Relaxed structures: Ca6Sn2NS

In Ca6Sn2NS, one Sn atom in 8 was replaced by Al or In. All runs used one cell of 40 atoms, in which the atoms and the lattice relaxed.

Ca6Sn2NS (Fm-3m), relaxed in LDA (SIESTA):
{"group": "Fm-3m", "cell": {"a": 9.949}, "sites": [["Ca", "24e", 0, 0, 0.2347], ["N", "4a", 0, 0, 0], ["S", "4b", 0, 0, 0.5], ["Sn", "8c", 0.25, 0.25, 0.25]]}

Al substituting for Sn in Ca6Sn2NS (Fm-3m), 1 in 8, relaxed in r2SCAN (VASP):
{"group": "P-43m", "cell": {"a": 10.185}, "sites": [["Al", "1b", 0.5, 0.5, 0.5], ["Ca", "12i", 0.0143, 0.2484, 0.2484], ["Ca", "12i", 0.2464, 0.2464, 0.4835], ["N", "4e", 0.249, 0.249, 0.249], ["S", "4e", 0.2511, 0.2511, 0.7489], ["Sn", "1a", 0, 0, 0], ["Sn", "3c", 0, 0.5, 0.5], ["Sn", "3d", 0, 0, 0.5]]}

Al substituting for Sn in Ca6Sn2NS (Fm-3m), 1 in 8, relaxed in PBEsol (VASP):
{"group": "P-43m", "cell": {"a": 10.08}, "sites": [["Al", "1b", 0.5, 0.5, 0.5], ["Ca", "12i", 0.0143, 0.2486, 0.2486], ["Ca", "12i", 0.2468, 0.2468, 0.4838], ["N", "4e", 0.2491, 0.2491, 0.2491], ["S", "4e", 0.251, 0.251, 0.749], ["Sn", "1a", 0, 0, 0], ["Sn", "3c", 0, 0.5, 0.5], ["Sn", "3d", 0, 0, 0.5]]}

Al substituting for Sn in Ca6Sn2NS (Fm-3m), 1 in 8, relaxed in LDA (SIESTA):
{"group": "P-43m", "cell": {"a": 9.955}, "sites": [["Al", "1b", 0.5, 0.5, 0.5], ["Ca", "12i", 0.0141, 0.2484, 0.2484], ["Ca", "12i", 0.2462, 0.2462, 0.4835], ["N", "4e", 0.249, 0.249, 0.249], ["S", "4e", 0.2514, 0.2514, 0.7486], ["Sn", "1a", 0, 0, 0], ["Sn", "3c", 0, 0.5, 0.5], ["Sn", "3d", 0, 0, 0.5]]}

In substituting for Sn in Ca6Sn2NS (Fm-3m), 1 in 8, relaxed in r2SCAN (VASP):
{"group": "P-43m", "cell": {"a": 10.191}, "sites": [["Ca", "12i", 0.014, 0.248, 0.248], ["Ca", "12i", 0.2454, 0.2454, 0.4832], ["In", "1b", 0.5, 0.5, 0.5], ["N", "4e", 0.2486, 0.2486, 0.2486], ["S", "4e", 0.2514, 0.2514, 0.7486], ["Sn", "1a", 0, 0, 0], ["Sn", "3c", 0, 0.5, 0.5], ["Sn", "3d", 0, 0, 0.5]]}

In substituting for Sn in Ca6Sn2NS (Fm-3m), 1 in 8, relaxed in PBEsol (VASP):
{"group": "P-43m", "cell": {"a": 10.086}, "sites": [["Ca", "12i", 0.014, 0.2481, 0.2481], ["Ca", "12i", 0.2457, 0.2457, 0.4834], ["In", "1b", 0.5, 0.5, 0.5], ["N", "4e", 0.2487, 0.2487, 0.2487], ["S", "4e", 0.2514, 0.2514, 0.7486], ["Sn", "1a", 0, 0, 0], ["Sn", "3c", 0, 0.5, 0.5], ["Sn", "3d", 0, 0, 0.5]]}

In substituting for Sn in Ca6Sn2NS (Fm-3m), 1 in 8, relaxed in LDA (SIESTA):
{"group": "P-43m", "cell": {"a": 9.959}, "sites": [["Ca", "12i", 0.014, 0.2482, 0.2482], ["Ca", "12i", 0.2456, 0.2456, 0.4834], ["In", "1b", 0.5, 0.5, 0.5], ["N", "4e", 0.2488, 0.2488, 0.2488], ["S", "4e", 0.2515, 0.2515, 0.7485], ["Sn", "1a", 0, 0, 0], ["Sn", "3c", 0, 0.5, 0.5], ["Sn", "3d", 0, 0, 0.5]]}
